Relaxed structures: Cu2ZnSiSe4

In Cu2ZnSiSe4, one Si atom in 4 was replaced by B, In or Bi. All runs used one cell of 32 atoms, in which the atoms and the lattice relaxed.

Cu2ZnSiSe4 (Pmn21), relaxed in r2SCAN+rVV10:
{"group": "Pmn2_1", "cell": {"a": 7.701, "b": 6.737, "c": 6.428}, "sites": [["Cu", "4b", 0.2477, 0.8265, 0.0025], ["Se", "2a", 0, 0.3185, 0.3494], ["Se", "2a", 0, 0.6513, 0.8739], ["Se", "4b", 0.2404, 0.1623, 0.872], ["Si", "2a", 0, 0.3311, 0.9917], ["Zn", "2a", 0, 0.6519, 0.4916]]}

Cu2ZnSiSe4 (Pmn21), relaxed in HISS:
{"group": "Pmn2_1", "cell": {"a": 7.732, "b": 6.812, "c": 6.458}, "sites": [["Cu", "4b", 0.2476, 0.8269, 0.0014], ["Se", "2a", 0, 0.3215, 0.3448], ["Se", "2a", 0, 0.6442, 0.8736], ["Se", "4b", 0.2383, 0.1663, 0.8756], ["Si", "2a", 0, 0.331, 0.9918], ["Zn", "2a", 0, 0.6502, 0.4915]]}

B substituting for Si in Cu2ZnSiSe4 (Pmn21), 1 in 4, relaxed in r2SCAN:
32
Lattice="0 -6.7399 6.4214 0 6.7312 6.4123 -7.632 -0.0043 6.4168" pbc="T T T"
Cu -1.908 1.187 3.116
Zn 0 -2.403 3.333
Se -1.985 -1.072 4.03
Se 0 2.137 4.187
Se 0 -4.579 4.363
Cu -1.839 -1.222 6.428
Cu -5.788 -1.097 6.424
B 0 -4.514 6.461
Si 0 2.212 6.485
Zn -3.89 2.316 6.48
Se 0 -2.554 7.147
Se -1.681 -5.553 7.174
Se -5.951 1.183 7.169
Se -1.848 1.07 7.258
Se 0 4.363 7.268
Se -3.842 -2.136 7.364
Cu -5.724 1.182 9.533
Zn 0 -2.393 9.575
Si -3.815 -2.226 9.67
Cu -1.863 1.188 9.66
Si -3.817 4.509 9.665
Se -3.809 -4.393 10.422
Se -5.647 -1.076 10.446
Se -1.953 -1.112 10.438
Se -3.823 2.343 10.417
Se -5.679 5.624 10.434
Cu -5.793 -1.226 12.845
Cu -1.844 -1.101 12.841
Zn -3.742 2.311 12.897
Se -5.784 1.066 13.675
Se -3.79 -2.14 13.781
Cu -5.769 1.184 16.076

B substituting for Si in Cu2ZnSiSe4 (Pmn21), 1 in 4, relaxed in PBEsol:
32
Lattice="0 -6.6792 6.3766 0 6.6699 6.3669 -7.5936 -0.0046 6.3717" pbc="T T T"
Cu -1.899 1.174 3.093
Zn 0 -2.377 3.311
Se -1.965 -1.046 4.012
Se 0 2.108 4.138
B 0 -4.473 6.414
Cu -1.833 -1.208 6.38
Cu -5.759 -1.087 6.375
Si 0 2.194 6.442
Zn -3.864 2.291 6.437
Se -1.67 -5.508 7.128
Se 0 -2.519 7.088
Se -5.923 1.167 7.123
Se -1.848 1.043 7.222
Se 0 4.352 7.22
Se -3.825 -2.106 7.292
Zn 0 -2.369 9.505
Cu -5.695 1.169 9.465
Si -3.796 -2.21 9.602
Cu -1.856 1.175 9.593
Si -3.797 4.465 9.597
Se -3.805 2.292 10.346
Se -3.789 -4.383 10.351
Se -5.629 -1.05 10.383
Se -1.932 -1.088 10.375
Se -5.662 5.586 10.37
Se 0 2.123 10.694
Cu -1.834 -1.092 12.747
Cu -5.761 -1.213 12.752
Zn -3.729 2.286 12.809
Se -5.746 1.039 13.593
Se -3.768 -2.111 13.663
Cu -5.738 1.171 15.964

B substituting for Si in Cu2ZnSiSe4 (Pmn21), 1 in 4, relaxed in r2SCAN+rVV10:
32
Lattice="0 -6.7065 6.3984 0 6.6976 6.3891 -7.5933 -0.0044 6.3938" pbc="T T T"
Cu -1.9 1.18 3.102
Zn 0 -2.388 3.322
Se -1.972 -1.06 4.018
Se 0 2.125 4.171
Se 0 -4.557 4.347
B 0 -4.492 6.437
Cu -1.828 -1.215 6.402
Cu -5.76 -1.092 6.397
Si 0 2.201 6.463
Zn -3.868 2.303 6.458
Se -1.674 -5.529 7.149
Se 0 -2.539 7.123
Se -5.919 1.173 7.145
Se -1.843 1.059 7.235
Se 0 4.346 7.246
Se -3.824 -2.124 7.335
Zn 0 -2.381 9.54
Cu -5.694 1.176 9.495
Si -3.796 -2.216 9.635
Cu -1.854 1.182 9.622
Si -3.798 4.487 9.63
Se -3.789 -4.377 10.388
Se -5.622 -1.064 10.412
Se -1.938 -1.102 10.403
Se -3.804 2.326 10.383
Se -5.655 5.6 10.398
Cu -5.765 -1.22 12.796
Cu -1.833 -1.097 12.791
Zn -3.726 2.298 12.851
Se -5.75 1.055 13.629
Se -3.769 -2.128 13.729
Cu -5.739 1.178 16.015

B substituting for Si in Cu2ZnSiSe4 (Pmn21), 1 in 4, relaxed in HSE06:
32
Lattice="0 -6.8166 6.4578 0 6.8131 6.4542 -7.6258 -0.0018 6.456" pbc="T T T"
Cu -1.909 1.209 3.127
Zn 0 -2.436 3.369
Se -1.994 -1.087 4.039
Se 0 2.174 4.24
Se 0 -4.618 4.413
B 0 -4.568 6.497
Cu -1.824 -1.242 6.47
Cu -5.794 -1.108 6.467
Si 0 2.233 6.527
Zn -3.892 2.354 6.522
Se -1.667 -5.611 7.199
Se 0 -2.624 7.2
Se -5.959 1.204 7.197
Se -1.84 1.092 7.284
Se 0 4.373 7.323
Se -3.839 -2.17 7.429
Zn 0 -2.43 9.645
Cu -5.717 1.207 9.583
Si -3.811 -2.242 9.73
Cu -1.858 1.213 9.714
Si -3.814 4.573 9.728
Se -3.808 -4.399 10.483
Se -5.631 -1.089 10.495
Se -1.96 -1.128 10.485
Se -3.818 2.415 10.482
Se -5.665 5.687 10.483
Cu -5.802 -1.244 12.926
Cu -1.832 -1.11 12.923
Zn -3.734 2.353 12.978
Se -5.785 1.09 13.74
Se -3.787 -2.172 13.885
Cu -5.768 1.211 16.17

In substituting for Si in Cu2ZnSiSe4 (Pmn21), 1 in 4, relaxed in r2SCAN:
32
Lattice="0 -6.825 6.4972 0 6.84 6.5129 -7.7799 0.0075 6.5051" pbc="T T T"
Zn 0 -2.396 3.221
Cu -1.997 1.17 3.308
Se -2.011 -1.146 4.096
Se 0 2.21 4.192
Cu -5.782 -1.208 6.51
Cu -1.951 -1.136 6.505
Si 0 2.297 6.516
In 0 -4.552 6.553
Zn -3.908 2.357 6.581
Se 0 4.491 7.246
Se -1.864 1.166 7.282
Se -2.058 -5.828 7.426
Se 0 -2.136 7.409
Se -5.721 1.004 7.433
Se -3.849 -2.215 7.501
Cu -1.996 1.184 9.69
Si -3.893 -2.258 9.819
Zn 0 -2.295 9.822
Cu -5.783 1.178 9.813
Si -3.887 4.574 9.827
Se 0 2.171 10.497
Se -3.913 -4.428 10.596
Se -5.769 -1.139 10.601
Se -2.062 -1.083 10.61
Se -3.867 2.405 10.603
Se -5.718 5.749 10.618
Cu -1.998 -1.2 13.016
Cu -5.828 -1.128 13.01
Zn -3.872 2.365 13.086
Se -5.916 1.174 13.788
Se -3.931 -2.207 14.006
Cu -5.784 1.191 16.195

In substituting for Si in Cu2ZnSiSe4 (Pmn21), 1 in 4, relaxed in PBEsol:
32
Lattice="0 -6.7692 6.4536 0 6.7825 6.4675 -7.734 0.0066 6.4605" pbc="T T T"
Zn 0 -2.369 3.201
Cu -1.986 1.157 3.291
Se -1.988 -1.122 4.078
Se 0 2.178 4.144
In 0 -4.509 6.51
Cu -5.749 -1.202 6.463
Cu -1.94 -1.124 6.458
Zn -3.892 2.337 6.532
Si 0 2.279 6.474
Se -1.868 1.142 7.242
Se 0 4.48 7.197
Se -2.047 -5.795 7.388
Se -3.824 -2.186 7.427
Se 0 -2.097 7.358
Se -5.687 0.981 7.395
Cu -1.983 1.169 9.619
Zn 0 -2.278 9.762
Si -3.868 -2.243 9.752
Cu -5.748 1.164 9.751
Si -3.866 4.533 9.759
Se 0 2.144 10.413
Se -3.893 -4.42 10.521
Se -5.746 -1.115 10.539
Se -2.037 -1.059 10.548
Se -3.841 2.356 10.528
Se -5.697 5.717 10.555
Cu -1.985 -1.195 12.924
Cu -5.794 -1.117 12.918
Zn -3.842 2.343 12.993
Se -5.866 1.148 13.702
Se -3.91 -2.18 13.888
Cu -5.751 1.176 16.079

In substituting for Si in Cu2ZnSiSe4 (Pmn21), 1 in 4, relaxed in r2SCAN+rVV10:
32
Lattice="0 -6.7897 6.4729 0 6.8049 6.4889 -7.7384 0.0076 6.4809" pbc="T T T"
Zn 0 -2.381 3.209
Cu -1.986 1.164 3.297
Se -1.994 -1.136 4.082
Se 0 2.198 4.174
In 0 -4.526 6.529
Cu -5.751 -1.204 6.482
Cu -1.942 -1.129 6.476
Si 0 2.286 6.492
Zn -3.89 2.345 6.555
Se 0 4.474 7.222
Se -1.86 1.156 7.257
Se -2.048 -5.803 7.402
Se 0 -2.119 7.385
Se -5.691 0.994 7.41
Se -3.827 -2.202 7.471
Cu -1.988 1.176 9.648
Zn 0 -2.28 9.79
Si -3.872 -2.247 9.783
Cu -5.752 1.171 9.777
Si -3.867 4.551 9.791
Se 0 2.157 10.457
Se -3.893 -4.41 10.559
Se -5.744 -1.129 10.563
Se -2.047 -1.071 10.574
Se -3.845 2.387 10.567
Se -5.691 5.726 10.582
Cu -1.987 -1.196 12.963
Cu -5.796 -1.121 12.957
Zn -3.848 2.353 13.036
Se -5.879 1.164 13.738
Se -3.911 -2.195 13.952
Cu -5.75 1.184 16.129

In substituting for Si in Cu2ZnSiSe4 (Pmn21), 1 in 4, relaxed in HSE06:
32
Lattice="0 -6.8872 6.5259 0 6.8996 6.5389 -7.8151 0.0062 6.5324" pbc="T T T"
Zn 0 -2.429 3.239
Cu -2.009 1.191 3.316
Se -2.032 -1.167 4.096
Se 0 2.243 4.227
Cu -5.807 -1.225 6.54
Cu -1.959 -1.158 6.535
Si 0 2.313 6.54
In 0 -4.603 6.585
Zn -3.922 2.38 6.618
Se -1.854 1.181 7.298
Se 0 4.495 7.274
Se -2.062 -5.874 7.442
Se 0 -2.187 7.44
Se -5.753 1.019 7.448
Se -3.868 -2.246 7.559
Cu -2.004 1.207 9.728
Cu -5.807 1.198 9.848
Si -3.911 -2.277 9.867
Zn 0 -2.319 9.866
Si -3.904 4.616 9.874
Se -3.93 -4.437 10.645
Se -5.783 -1.161 10.628
Se -2.086 -1.104 10.64
Se 0 2.196 10.56
Se -5.729 5.79 10.647
Se -3.885 2.456 10.652
Cu -5.856 -1.152 13.067
Cu -2.008 -1.219 13.072
Zn -3.893 2.386 13.15
Se -5.961 1.187 13.83
Se -3.947 -2.239 14.092
Cu -5.811 1.213 16.26

Bi substituting for Si in Cu2ZnSiSe4 (Pmn21), 1 in 4, spin-polarized, relaxed in r2SCAN:
32
Lattice="0 -6.8397 6.5197 0 6.8575 6.5385 -7.8445 0.0089 6.5291" pbc="T T T"
Zn 0 -2.393 3.184
Cu -2.015 1.155 3.348
Se -2.018 -1.174 4.109
Se 0 2.219 4.21
Cu -5.8 -1.229 6.537
Cu -1.968 -1.138 6.515
Si 0 2.312 6.535
Bi 0 -4.515 6.577
Zn -3.917 2.379 6.598
Se 0 4.515 7.241
Se -1.88 1.184 7.28
Se -2.173 -5.901 7.507
Se -3.864 -2.226 7.545
Se 0 -1.957 7.532
Se -5.671 0.947 7.517
Cu -2.035 1.179 9.683
Si -3.928 -2.271 9.865
Zn 0 -2.276 9.937
Cu -5.83 1.164 9.877
Si -3.917 4.578 9.875
Se 0 2.145 10.377
Se -3.949 -4.437 10.638
Se -5.827 -1.165 10.638
Se -3.895 2.411 10.647
Se -2.107 -1.081 10.661
Se -5.738 5.768 10.671
Cu -5.876 -1.129 13.044
Cu -2.045 -1.22 13.066
Zn -3.928 2.387 13.128
Se -5.964 1.193 13.81
Se -3.98 -2.217 14.074
Cu -5.81 1.188 16.213

Bi substituting for Si in Cu2ZnSiSe4 (Pmn21), 1 in 4, spin-polarized, relaxed in PBEsol:
32
Lattice="0 -6.7824 6.478 0 6.7973 6.4937 -7.7946 0.0074 6.4858" pbc="T T T"
Zn 0 -2.362 3.163
Cu -2.002 1.15 3.338
Se -1.994 -1.145 4.093
Se 0 2.186 4.167
Bi 0 -4.473 6.529
Cu -5.775 -1.222 6.487
Cu -1.962 -1.144 6.471
Si 0 2.285 6.5
Zn -3.905 2.352 6.552
Se -1.888 1.151 7.24
Se 0 4.501 7.19
Se -2.16 -5.866 7.476
Se -3.845 -2.196 7.471
Se 0 -1.915 7.488
Se -5.634 0.924 7.484
Cu -2.028 1.165 9.618
Si -3.902 -2.251 9.798
Cu -5.793 1.158 9.824
Si -3.893 4.539 9.806
Zn 0 -2.261 9.876
Se 0 2.123 10.281
Se -3.927 -4.427 10.565
Se -5.8 -1.138 10.578
Se -2.08 -1.054 10.597
Se -3.867 2.362 10.573
Se -5.715 5.736 10.605
Cu -2.02 -1.214 12.973
Cu -5.833 -1.136 12.957
Zn -3.89 2.359 13.038
Se -5.907 1.158 13.725
Se -3.949 -2.188 13.957
Cu -5.767 1.172 16.104

Bi substituting for Si in Cu2ZnSiSe4 (Pmn21), 1 in 4, spin-polarized, relaxed in r2SCAN+rVV10:
32
Lattice="0 -6.8001 6.4961 0 6.8209 6.518 -7.8009 0.0104 6.5071" pbc="T T T"
Zn 0 -2.382 3.172
Cu -2 1.148 3.339
Se -1.999 -1.166 4.097
Se 0 2.207 4.196
Bi 0 -4.477 6.547
Cu -5.771 -1.22 6.511
Cu -1.959 -1.133 6.489
Si 0 2.3 6.515
Zn -3.903 2.369 6.574
Se 0 4.496 7.221
Se -1.879 1.175 7.254
Se -2.154 -5.868 7.485
Se -3.842 -2.208 7.518
Se 0 -1.934 7.518
Se -5.647 0.943 7.496
Cu -2.032 1.171 9.643
Si -3.906 -2.256 9.832
Cu -5.801 1.159 9.847
Si -3.895 4.554 9.843
Zn 0 -2.258 9.913
Se 0 2.124 10.335
Se -3.927 -4.417 10.603
Se -5.801 -1.155 10.604
Se -2.093 -1.066 10.629
Se -3.874 2.393 10.614
Se -5.708 5.745 10.639
Cu -2.03 -1.21 13.018
Cu -5.842 -1.123 12.996
Zn -3.898 2.379 13.081
Se -5.922 1.186 13.761
Se -3.958 -2.197 14.025
Cu -5.769 1.182 16.15
